Relaxed structures from a DFT study of Cr on Si's site in GeSi (F-43m); ordered model, neutral

They can include metastable forms, forms that only their symmetry keeps from distorting, and reference structures, such as a clean host or a free molecule. Many lattices were held, and may come from another functional.

A supercell with the defect (1 Cr, 32 Ge and 31 Si atoms, net moment 2 μB), relaxed in r2SCAN:
64
Lattice="0 11.1066 0 -11.1066 0 0 0 0 11.1066" pbc="T T T"
Ge -5.554 0.003 0.001
Ge -2.776 2.778 0.001
Ge -5.548 5.562 -0.001
Ge 0.001 5.555 0.001
Ge -8.331 8.333 0.001
Ge -2.782 8.327 -0.001
Cr -9.718 1.39 1.388
Si -4.165 1.39 1.388
Si -6.935 4.174 1.388
Si -1.395 4.174 1.389
Si -9.718 6.944 1.388
Si -4.165 6.945 1.389
Si -6.935 9.714 1.389
Si -1.395 9.714 1.388
Ge -2.776 0.003 2.776
Ge -5.554 2.778 2.776
Ge -0.024 2.803 2.801
Ge -8.331 5.555 2.776
Ge -2.782 5.561 2.778
Ge -5.548 8.327 2.778
Ge 0.001 8.333 2.776
Ge -8.306 11.085 2.801
Si -6.935 1.39 4.172
Si -1.395 1.391 4.172
Si -9.719 4.174 4.172
Si -4.166 4.166 4.164
Si -6.943 6.943 4.164
Si -1.387 6.945 4.164
Si -9.718 9.714 4.172
Si -4.165 9.722 4.164
Ge -5.548 0.001 5.559
Ge 0.001 0.003 5.553
Ge -8.331 2.778 5.553
Ge -2.782 2.781 5.559
Ge -5.554 5.555 5.553
Ge -0.001 5.562 5.559
Ge -8.329 8.327 5.558
Ge -2.777 8.332 5.553
Si -9.718 1.39 6.942
Si -4.165 1.391 6.942
Si -6.943 4.166 6.941
Si -1.387 4.166 6.942
Si -9.718 6.945 6.942
Si -4.165 6.944 6.942
Si -6.943 9.722 6.942
Si -1.387 9.722 6.941
Ge -8.331 0.003 8.331
Ge -2.782 0.001 8.325
Ge -5.548 2.78 8.325
Ge 0.001 2.778 8.331
Ge -8.329 5.561 8.325
Ge -2.776 5.555 8.33
Ge -5.553 8.332 8.33
Ge -0.001 8.327 8.325
Si -6.935 1.391 9.712
Si -1.395 1.39 9.712
Si -9.717 4.174 9.712
Si -4.165 4.166 9.72
Si -6.943 6.945 9.72
Si -1.387 6.943 9.72
Si -9.719 9.714 9.712
Si -4.165 9.722 9.719
Ge -8.306 2.803 11.083
Ge -0.024 11.085 11.082

A supercell with the defect (1 Cr, 108 Ge and 107 Si atoms, net moment 2 μB), relaxed in r2SCAN:
216
Lattice="0 16.6599 0 -16.6599 0 0 0 0 16.6599" pbc="T T T"
Ge -11.107 0.001 0
Ge -5.553 0.001 0
Ge -8.329 2.777 0
Ge -2.776 2.777 0
Ge -11.097 5.563 0
Ge -5.554 5.554 -0.001
Ge 0.001 5.553 0
Ge -13.883 8.331 0
Ge -8.327 8.332 -0.001
Ge -2.776 8.331 -0.001
Ge -11.106 11.106 -0.001
Ge -5.555 11.105 -0.001
Ge 0.001 11.107 0
Ge -13.883 13.884 0
Ge -8.329 13.884 -0.001
Ge -2.786 13.874 0
Cr -15.272 1.388 1.389
Si -9.719 1.388 1.389
Si -4.165 1.388 1.389
Si -12.487 4.173 1.387
Si -6.942 4.165 1.389
Si -1.397 4.173 1.391
Si -15.272 6.941 1.389
Si -9.713 6.947 1.391
Si -4.171 6.947 1.386
Si -12.495 9.718 1.389
Si -6.942 9.718 1.389
Si -1.389 9.718 1.389
Si -15.272 12.495 1.389
Si -9.713 12.489 1.386
Si -4.171 12.489 1.391
Si -12.487 15.263 1.391
Si -6.942 15.271 1.389
Si -1.397 15.263 1.387
Ge -8.329 0.001 2.776
Ge -2.776 0.001 2.776
Ge -11.107 2.777 2.776
Ge -5.553 2.777 2.776
Ge -0.025 2.803 2.802
Ge -13.883 5.553 2.776
Ge -8.329 5.554 2.777
Ge -2.786 5.563 2.776
Ge -11.106 8.331 2.777
Ge -5.555 8.332 2.777
Ge 0.001 8.331 2.776
Ge -13.883 11.107 2.776
Ge -8.327 11.105 2.777
Ge -2.776 11.106 2.777
Ge -11.097 13.874 2.776
Ge -5.554 13.884 2.777
Ge 0.001 13.884 2.776
Ge -13.857 16.635 2.802
Si -12.487 1.386 4.174
Si -6.942 1.388 4.165
Si -1.397 1.39 4.174
Si -15.274 4.173 4.174
Si -9.719 4.164 4.165
Si -4.166 4.164 4.165
Si -12.496 6.941 4.165
Si -6.942 6.941 4.166
Si -1.388 6.942 4.165
Si -15.272 9.718 4.165
Si -9.719 9.718 4.166
Si -4.165 9.718 4.166
Si -12.496 12.494 4.165
Si -6.942 12.494 4.166
Si -1.388 12.495 4.165
Si -15.27 15.263 4.174
Si -9.718 15.272 4.165
Si -4.165 15.272 4.165
Ge -11.097 0 5.562
Ge -5.554 0 5.553
Ge 0.001 0.001 5.552
Ge -13.883 2.777 5.552
Ge -8.329 2.777 5.553
Ge -2.786 2.777 5.562
Ge -11.107 5.553 5.552
Ge -5.553 5.554 5.553
Ge 0 5.563 5.562
Ge -13.882 8.331 5.553
Ge -8.33 8.33 5.553
Ge -2.777 8.33 5.553
Ge -11.106 11.107 5.553
Ge -5.553 11.107 5.553
Ge 0 11.106 5.553
Ge -13.883 13.874 5.562
Ge -8.33 13.883 5.553
Ge -2.776 13.884 5.552
Si -15.272 1.388 6.942
Si -9.713 1.39 6.948
Si -4.171 1.386 6.948
Si -12.496 4.164 6.942
Si -6.942 4.165 6.942
Si -1.388 4.164 6.942
Si -15.27 6.947 6.948
Si -9.719 6.941 6.941
Si -4.165 6.941 6.942
Si -12.495 9.718 6.942
Si -6.942 9.718 6.942
Si -1.389 9.718 6.942
Si -15.274 12.489 6.948
Si -9.719 12.495 6.942
Si -4.165 12.495 6.941
Si -12.496 15.272 6.942
Si -6.942 15.271 6.942
Si -1.388 15.272 6.942
Ge -13.883 0.001 8.33
Ge -8.327 -0.001 8.332
Ge -2.776 0 8.33
Ge -11.106 2.777 8.33
Ge -5.555 2.778 8.332
Ge 0.001 2.777 8.33
Ge -13.882 5.554 8.33
Ge -8.33 5.554 8.329
Ge -2.777 5.554 8.33
Ge -11.106 8.33 8.329
Ge -5.553 8.33 8.33
Ge -0.001 8.332 8.332
Ge -13.882 11.105 8.332
Ge -8.33 11.107 8.33
Ge -2.777 11.107 8.329
Ge -11.106 13.883 8.33
Ge -5.553 13.883 8.329
Ge 0 13.884 8.33
Si -12.495 1.388 9.719
Si -6.942 1.388 9.719
Si -1.389 1.388 9.719
Si -15.272 4.165 9.719
Si -9.719 4.165 9.719
Si -4.165 4.165 9.719
Si -12.495 6.941 9.719
Si -6.942 6.941 9.719
Si -1.389 6.941 9.719
Si -15.272 9.718 9.719
Si -9.719 9.718 9.719
Si -4.165 9.718 9.719
Si -12.495 12.494 9.719
Si -6.942 12.495 9.719
Si -1.389 12.494 9.719
Si -15.272 15.271 9.719
Si -9.719 15.271 9.719
Si -4.165 15.271 9.719
Ge -11.106 0 11.106
Ge -5.555 -0.001 11.104
Ge 0.001 0.001 11.106
Ge -13.883 2.777 11.106
Ge -8.327 2.778 11.104
Ge -2.776 2.777 11.106
Ge -11.106 5.554 11.106
Ge -5.553 5.554 11.106
Ge 0 5.554 11.106
Ge -13.882 8.332 11.104
Ge -8.33 8.33 11.106
Ge -2.777 8.33 11.106
Ge -11.106 11.107 11.106
Ge -5.553 11.107 11.106
Ge -0.001 11.105 11.104
Ge -13.882 13.884 11.106
Ge -8.33 13.883 11.106
Ge -2.777 13.883 11.106
Si -15.272 1.388 12.496
Si -9.713 1.386 12.49
Si -4.171 1.39 12.49
Si -12.496 4.164 12.495
Si -6.942 4.165 12.495
Si -1.388 4.164 12.496
Si -15.274 6.947 12.49
Si -9.719 6.941 12.495
Si -4.165 6.941 12.496
Si -12.495 9.718 12.495
Si -6.942 9.718 12.495
Si -1.389 9.718 12.495
Si -15.27 12.489 12.49
Si -9.719 12.495 12.496
Si -4.165 12.495 12.495
Si -12.496 15.272 12.496
Si -6.942 15.271 12.495
Si -1.388 15.272 12.495
Ge -13.883 0.001 13.884
Ge -8.329 0 13.883
Ge -2.786 0 13.874
Ge -11.097 2.777 13.874
Ge -5.554 2.777 13.883
Ge 0.001 2.777 13.884
Ge -13.883 5.563 13.874
Ge -8.33 5.554 13.883
Ge -2.776 5.553 13.884
Ge -11.106 8.33 13.883
Ge -5.553 8.33 13.883
Ge 0 8.331 13.883
Ge -13.882 11.106 13.883
Ge -8.33 11.107 13.883
Ge -2.777 11.107 13.883
Ge -11.107 13.884 13.884
Ge -5.553 13.883 13.883
Ge 0 13.874 13.874
Si -12.487 1.39 15.264
Si -6.942 1.388 15.272
Si -1.397 1.386 15.264
Si -15.27 4.173 15.264
Si -9.718 4.164 15.272
Si -4.165 4.164 15.272
Si -12.496 6.942 15.272
Si -6.942 6.941 15.272
Si -1.388 6.941 15.272
Si -15.272 9.718 15.272
Si -9.719 9.718 15.272
Si -4.165 9.718 15.272
Si -12.496 12.495 15.272
Si -6.942 12.494 15.272
Si -1.388 12.494 15.272
Si -15.274 15.263 15.264
Si -9.719 15.272 15.272
Si -4.166 15.272 15.272
Ge -13.857 2.803 16.634
Ge -0.025 16.635 16.634

A supercell with the defect (1 Cr, 32 Ge and 31 Si atoms, net moment 2 μB), relaxed in HSE06 with r2SCAN's correction to the forces for the k-mesh:
64
Lattice="0 11.0927 0 -11.0927 0 0 0 0 11.0927" pbc="T T T"
Ge -5.546 0.002 0
Ge -2.772 2.773 0
Ge -11.091 5.547 0
Ge -8.319 8.321 0
Cr -9.704 1.387 1.385
Si -4.16 1.386 1.387
Si -6.923 4.169 1.387
Si -1.397 4.169 1.387
Si -9.707 6.932 1.387
Si -4.161 6.932 1.387
Si -6.923 9.696 1.387
Si -1.398 9.695 1.388
Ge -2.773 0.001 2.772
Ge -5.545 2.773 2.771
Ge -0.04 2.813 2.813
Ge -8.319 5.547 2.771
Ge -2.78 5.554 2.774
Ge -11.091 8.32 2.771
Ge -5.539 8.313 2.774
Ge -8.279 11.052 2.814
Si -6.923 1.386 4.17
Si -1.398 1.385 4.171
Si -9.707 4.169 4.17
Si -4.161 4.158 4.16
Si -6.935 6.931 4.16
Si -1.386 6.933 4.159
Si -9.708 9.695 4.171
Si -4.16 9.706 4.16
Ge -11.091 0.001 5.546
Ge -8.319 2.773 5.545
Ge -5.546 5.547 5.545
Ge -2.772 8.32 5.545
Ge -5.539 -0.001 5.553
Ge -2.78 2.775 5.553
Ge -0.001 5.554 5.553
Ge -8.318 8.313 5.553
Si -9.707 1.386 6.933
Si -4.161 1.386 6.934
Si -6.935 4.158 6.933
Si -1.387 4.158 6.934
Si -9.707 6.932 6.934
Si -4.161 6.932 6.934
Si -6.935 9.706 6.934
Si -1.386 9.706 6.933
Ge -8.319 0.002 8.319
Ge -2.78 -0.001 8.312
Ge -11.09 2.773 8.319
Ge -5.539 2.775 8.312
Ge -2.772 5.547 8.319
Ge -8.318 5.554 8.312
Ge -5.546 8.32 8.319
Ge -0.001 8.313 8.312
Si -6.923 1.386 9.697
Si -1.397 1.386 9.696
Si -9.706 4.169 9.696
Si -4.16 4.158 9.708
Si -6.935 6.933 9.708
Si -1.387 6.931 9.708
Si -9.706 9.696 9.696
Si -4.161 9.706 9.708
Ge -8.28 2.813 11.053
Ge -5.539 5.554 11.091
Ge -2.78 8.313 11.091
Ge -0.041 11.052 11.052

A supercell with the defect (1 Cr, 32 Ge and 31 Si atoms, net moment 2 μB), relaxed in PBEsol with r2SCAN's correction to the forces for the k-mesh:
64
Lattice="0 11.1205 0 -11.1205 0 0 0 0 11.1205" pbc="T T T"
Ge -5.561 0.002 0
Ge -2.779 2.78 0
Ge -11.119 5.56 0
Ge -8.341 8.342 0
Cr -9.731 1.389 1.391
Si -4.171 1.389 1.391
Si -6.948 4.172 1.391
Si -1.393 4.172 1.391
Si -9.731 6.95 1.391
Si -4.171 6.95 1.391
Si -6.948 9.727 1.391
Si -1.393 9.727 1.391
Ge -2.779 0.002 2.779
Ge -5.561 2.78 2.779
Ge -0.002 2.783 2.782
Ge -8.341 5.56 2.779
Ge -2.783 5.564 2.781
Ge -11.119 8.342 2.779
Ge -5.556 8.338 2.781
Ge -8.337 11.119 2.782
Si -6.948 1.389 4.173
Si -1.393 1.39 4.173
Si -9.731 4.172 4.173
Si -4.171 4.168 4.169
Si -6.952 6.949 4.169
Si -1.389 6.95 4.169
Si -9.731 9.727 4.173
Si -4.17 9.731 4.169
Ge -11.119 0.002 5.559
Ge -5.556 -0.001 5.563
Ge -8.341 2.78 5.559
Ge -2.783 2.782 5.563
Ge -5.56 5.561 5.56
Ge -0.001 5.564 5.563
Ge -8.339 8.338 5.563
Ge -2.779 8.341 5.56
Si -9.731 1.389 6.951
Si -4.171 1.389 6.951
Si -6.952 4.168 6.95
Si -1.389 4.168 6.952
Si -9.731 6.95 6.951
Si -4.171 6.95 6.951
Si -6.952 9.731 6.952
Si -1.389 9.731 6.95
Ge -8.341 0.002 8.341
Ge -2.783 -0.001 8.337
Ge -11.119 2.78 8.341
Ge -5.556 2.782 8.337
Ge -8.339 5.564 8.337
Ge -2.779 5.561 8.34
Ge -5.56 8.341 8.34
Ge -0.001 8.338 8.337
Si -6.948 1.39 9.728
Si -1.393 1.389 9.728
Si -9.731 4.172 9.728
Si -4.17 4.168 9.732
Si -1.389 6.949 9.732
Si -6.952 6.95 9.732
Si -9.731 9.727 9.728
Si -4.171 9.731 9.732
Ge -8.337 2.783 11.118
Ge -5.556 5.564 11.119
Ge -2.783 8.338 11.119
Ge -0.002 11.119 11.118
